Relaxed structures: C14H4S12

In C14H4S12, every S atom was replaced by O, Se or Te. Each began in the structure of C14H4S12, and the atoms and the lattice relaxed within its symmetry.

C14H4O12 (P-1), relaxed in rVV10:
{"group": "P-1", "cell": {"a": 5.017, "b": 6.314, "c": 10.289, "alpha": 95.73, "beta": 101.71, "gamma": 105.67}, "sites": [["C", "2i", 0.0567, 0.1006, 0.0346], ["C", "2i", 0.0976, 0.1777, 0.6767], ["C", "2i", 0.1415, 0.5073, 0.3566], ["C", "2i", 0.2184, 0.3797, 0.7481], ["C", "2i", 0.2683, 0.7127, 0.4273], ["C", "2i", 0.3174, 0.8991, 0.1093], ["C", "2i", 0.4678, 0.1666, 0.8247], ["H", "2i", 0.2385, 0.3734, 0.3638], ["H", "2i", 0.4751, 0.7607, 0.4976], ["O", "2i", 0.0898, 0.7521, 0.0062], ["O", "2i", 0.1253, 0.5629, 0.7375], ["O", "2i", 0.1548, 0.8956, 0.4195], ["O", "2i", 0.2415, 0.0286, 0.721], ["O", "2i", 0.2978, 0.1205, 0.134], ["O", "2i", 0.4561, 0.3867, 0.8468]]}

C14H4Se12 (P-1), relaxed in rVV10:
{"group": "P-1", "cell": {"a": 6.501, "b": 6.54, "c": 12.95, "alpha": 97.5, "beta": 104.35, "gamma": 98.66}, "sites": [["C", "2i", 0.0019, 0.9093, 0.0191], ["C", "2i", 0.2272, 0.5089, 0.4773], ["C", "2i", 0.2414, 0.33, 0.5149], ["C", "2i", 0.2707, 0.8971, 0.8816], ["C", "2i", 0.3091, 0.3252, 0.2782], ["C", "2i", 0.322, 0.1441, 0.3156], ["C", "2i", 0.3995, 0.8461, 0.8194], ["H", "2i", 0.2636, 0.6614, 0.5304], ["H", "2i", 0.2916, 0.3265, 0.6015], ["Se", "2i", 0.1445, 0.5237, 0.3248], ["Se", "2i", 0.1634, 0.1592, 0.8823], ["Se", "2i", 0.175, 0.7178, 0.9759], ["Se", "2i", 0.186, 0.0582, 0.4237], ["Se", "2i", 0.4801, 0.0241, 0.722], ["Se", "2i", 0.4883, 0.4121, 0.1871]]}

C14H4Se12 (P-1), held on the lattice of C14H4S12, relaxed in r2SCAN+D3(BJ):
{"group": "P-1", "cell": {"a": 6.166, "b": 6.379, "c": 12.162, "alpha": 97.58, "beta": 103.59, "gamma": 97.55}, "sites": [["C", "2i", 0.0009, 0.0935, 0.9806], ["C", "2i", 0.2355, 0.528, 0.4935], ["C", "2i", 0.2452, 0.3431, 0.5307], ["C", "2i", 0.2804, 0.8936, 0.8821], ["C", "2i", 0.2817, 0.3388, 0.2786], ["C", "2i", 0.2896, 0.1515, 0.3159], ["C", "2i", 0.4241, 0.8425, 0.821], ["H", "2i", 0.2825, 0.6813, 0.5507], ["H", "2i", 0.3053, 0.3355, 0.6209], ["Se", "2i", 0.1292, 0.5478, 0.3362], ["Se", "2i", 0.1623, 0.0728, 0.4331], ["Se", "2i", 0.1725, 0.7076, 0.9735], ["Se", "2i", 0.1759, 0.1595, 0.8795], ["Se", "2i", 0.4628, 0.4182, 0.181], ["Se", "2i", 0.4802, 0.969, 0.2719]]}
